Tetragonal CoRu3Ni2Ga6 from first principles

This crystal was derived from Co2NiGa3 (P4/mmm) by replacing 75% of the Co by Ru in an ordered pattern.

Structure relaxed by PBEsol in the program VASP. Also run on that structure: r2SCAN (VASP). Relaxed separately: the machine-learned potential PET-OMat-S.

Computing times, on virtual CPUs of a shared AMD EPYC server
Method | k-points | One run
PBEsol (VASP) | 8×8×8 | 2 min on 4 CPUs
r2SCAN (VASP) | 8×8×8 | 4.8 min on 6 CPUs
TM (VASP) | 8×8×8 | 6.1 min on 6 CPUs
PET-OMat-S | n/a | under 1 s on 1 CPU
One run is the wall time to compute the 12-atom cell from scratch, at fixed geometry with those k-points, plus any analysis of its bands, orbitals and charges, which differs between methods.

The properties listed below are for a state with no moment on Co or Ni. The density of states is a broadened average over interpolated bands, and can be 20% or more from the value at the Fermi level itself.

The crystal is tetragonal (I4mm). Its primitive cell in extended XYZ format, in Å:
12
Lattice="2.9629 -2.9629 0 2.9629 2.9629 0 -2.9629 0 8.6226" pbc="T T T"
Co 0 0 2.792
Ru 2.963 0 2.805
Ru 0 0 5.796
Ru 2.963 0 5.793
Ni 0 0 0.032
Ni 2.963 0 0.015
Ga 1.481 1.481 4.287
Ga 1.481 -1.481 4.287
Ga 1.481 1.481 1.415
Ga 1.481 -1.481 1.415
Ga 1.481 1.481 7.238
Ga 1.481 -1.481 7.238

Formation energy (eV/atom): PBEsol gives −0.362, PET-OMat-S gives −0.310
Volume per atom (Å³): PBEsol gives 12.62, PET-OMat-S gives 13.14
Bulk modulus (GPa): PET-OMat-S gives 172
Density of states within 0.4 eV of E_F (states/eV per atom): PBEsol gives 0.48, r2SCAN gives 0.42

It has no band gap in PBEsol.

At 0 K, PET-OMat-S finds no imaginary vibration in a supercell of 48 atoms.